Relaxed structures: Ti2CS

In Ti2CS, one Ti atom in 16 was replaced by Co or Hf. All runs used one cell of 32 atoms, in which the atoms and the lattice relaxed.

Co substituting for Ti in Ti2CS (P63/mmc), 1 in 16, spin-polarized, relaxed in r2SCAN (VASP):
{"group": "P3m1", "cell": {"a": 6.411, "c": 11.225}, "sites": [["C", "1b", "1/3", "2/3", 0.497], ["C", "1b", "1/3", "2/3", 0.9982], ["C", "3d", 0.3343, 0.1671, 0.9998], ["C", "3d", 0.3405, 0.1703, 0.5009], ["Co", "1a", 0, 0, 0.4275], ["S", "1a", 0, 0, 0.7492], ["S", "1c", "2/3", "1/3", 0.2504], ["S", "3d", 0.0006, 0.5003, 0.7492], ["S", "3d", 0.1651, 0.3301, 0.2473], ["Ti", "1a", 0, 0, 0.0996], ["Ti", "1c", "2/3", "1/3", 0.5993], ["Ti", "1c", "2/3", "1/3", 0.9012], ["Ti", "3d", 0.0003, 0.5002, 0.3992], ["Ti", "3d", 0.0026, 0.5013, 0.0995], ["Ti", "3d", 0.166, 0.332, 0.9001], ["Ti", "3d", 0.1664, 0.3329, 0.5965]]}

Co substituting for Ti in Ti2CS (P63/mmc), 1 in 16, spin-polarized, relaxed in PBEsol (VASP):
{"group": "P3m1", "cell": {"a": 6.323, "c": 11.16}, "sites": [["C", "1b", "1/3", "2/3", 0.4976], ["C", "1b", "1/3", "2/3", 0.9976], ["C", "3d", 0.3345, 0.1673, 0.9996], ["C", "3d", 0.3363, 0.1681, 0.4997], ["Co", "1a", 0, 0, 0.4348], ["S", "1a", 0, 0, 0.7495], ["S", "1c", "2/3", "1/3", 0.2505], ["S", "3d", 0.0002, 0.5001, 0.7487], ["S", "3d", 0.1649, 0.3298, 0.2466], ["Ti", "1a", 0, 0, 0.0999], ["Ti", "1c", "2/3", "1/3", 0.5989], ["Ti", "1c", "2/3", "1/3", 0.9], ["Ti", "3d", 0.0029, 0.5014, 0.0999], ["Ti", "3d", 0.166, 0.3319, 0.8992], ["Ti", "3d", 0.1672, 0.3343, 0.598], ["Ti", "3d", 0.5001, 0.0001, 0.3987]]}

Hf substituting for Ti in Ti2CS (P63/mmc), 1 in 16, relaxed in r2SCAN (VASP):
{"group": "P3m1", "cell": {"a": 6.438, "c": 11.289}, "sites": [["C", "1b", "1/3", "2/3", 0.5009], ["C", "1b", "1/3", "2/3", 0.999], ["C", "3d", 0.3329, 0.1665, 0.9991], ["C", "3d", 0.3385, 0.1693, 0.5029], ["Hf", "1a", 0, 0, 0.3976], ["S", "1a", 0, 0, 0.7504], ["S", "1c", "2/3", "1/3", 0.2494], ["S", "3d", 0.0004, 0.5002, 0.751], ["S", "3d", 0.1696, 0.3392, 0.2469], ["Ti", "1a", 0, 0, 0.0972], ["Ti", "1c", "2/3", "1/3", 0.601], ["Ti", "1c", "2/3", "1/3", 0.9009], ["Ti", "3d", 0.0003, 0.5001, 0.4024], ["Ti", "3d", 0.1665, 0.3331, 0.9008], ["Ti", "3d", 0.1682, 0.3364, 0.601], ["Ti", "3d", 0.5004, 0.0009, 0.0971]]}

Hf substituting for Ti in Ti2CS (P63/mmc), 1 in 16, relaxed in PBEsol (VASP):
{"group": "P3m1", "cell": {"a": 6.362, "c": 11.203}, "sites": [["C", "1b", "1/3", "2/3", 0.5009], ["C", "1b", "1/3", "2/3", 0.9989], ["C", "3d", 0.3329, 0.1664, 0.9991], ["C", "3d", 0.3391, 0.1696, 0.5034], ["Hf", "1a", 0, 0, 0.3971], ["S", "1a", 0, 0, 0.7504], ["S", "1c", "2/3", "1/3", 0.2493], ["S", "3d", 0.0005, 0.5003, 0.7511], ["S", "3d", 0.17, 0.3401, 0.2465], ["Ti", "1a", 0, 0, 0.098], ["Ti", "1c", "2/3", "1/3", 0.602], ["Ti", "1c", "2/3", "1/3", 0.9002], ["Ti", "3d", 0.1665, 0.3331, 0.9002], ["Ti", "3d", 0.1681, 0.3362, 0.6016], ["Ti", "3d", 0.5, 0.0001, 0.4017], ["Ti", "3d", 0.5004, 0.0008, 0.0975]]}
